Crystal record: RbLiPb2S3 (Cm)

This crystal was derived from Na2Pb2S3 (C2/m) by replacing 50% of the Na by Li in an ordered pattern, then replacing Na by Rb.

Structure relaxed by PBEsol in our DFT code. Relaxed separately: the hybrid HSE06 (our DFT code) and the hybrid HSE12s+SOC (our DFT code).

Computing times, on virtual CPUs of a shared AMD EPYC server
Method | k-points | One run
PBEsol (our DFT code) | 7×7×4 | 64 s on 1 CPU
r2SCAN (our DFT code) | 7×7×4 | 52 s on 1 CPU
HSE06 (our DFT code) | 4×4×3 | 1.9 min on 1 CPU
HSE12s+SOC (our DFT code) | 4×4×3 | 3.6 min on 6 CPUs
One run is the wall time to compute the 7-atom cell from scratch, at fixed geometry with those k-points, plus any analysis of its bands, orbitals and charges, which differs between methods. Semilocal runs correct the energies, forces and stresses of HSE06 (our DFT code) and HSE12s+SOC (our DFT code) for a coarse k-mesh, and a single run's time leaves them out.

The cell's proportions changed by 26% as it relaxed. The formation energy's elemental references include the S8 molecule. HSE12s is a refit of the screened hybrid HSE06, with more exact exchange of half the range. The HSE06 k-mesh is coarse, which can put its gap about 0.05 eV off.

data_RbLiPb2S3
_symmetry_space_group_name_H-M 'Cm'
_symmetry_Int_Tables_number 8
_cell_length_a 13.746
_cell_length_b 4.219
_cell_length_c 7.628
_cell_angle_alpha 90
_cell_angle_beta 102.59
_cell_angle_gamma 90
loop_
_atom_site_label
_atom_site_fract_x
_atom_site_fract_y
_atom_site_fract_z
Li1 0.8529 0 0.7507
Rb1 0.1308 0 0.3702
S1 0.005 0 0.9663
S2 0.7495 0 0.1842
S3 0.2724 0 0.7597
Pb1 0.6188 0 0.8721
Pb2 0.3706 0 0.0968

Property | Method and value
Band gap (eV) | PBEsol gives 1.41, HSE06 gives 2.20, HSE12s+SOC gives 1.85
Formation energy (eV/atom) | PBEsol gives −0.787, HSE06 gives −0.852
Volume per atom (Å³) | PBEsol gives 30.84, HSE06 gives 33.38, HSE12s+SOC gives 32.30
Harmonic-mean electron mass (m_e) | PBEsol gives 0.755, HSE06 gives 0.716, HSE12s+SOC gives 0.687

In PBEsol the gap is indirect; the valence edge is mainly S p; the conduction edge is mainly Pb p and Rb s. PBEsol in the program VASP has no result, as it relaxes the crystal to another structure.

At 0 K, PBEsol finds almost no stiffness against one strain, though r2SCAN in our DFT code finds no imaginary vibration at the zone centre.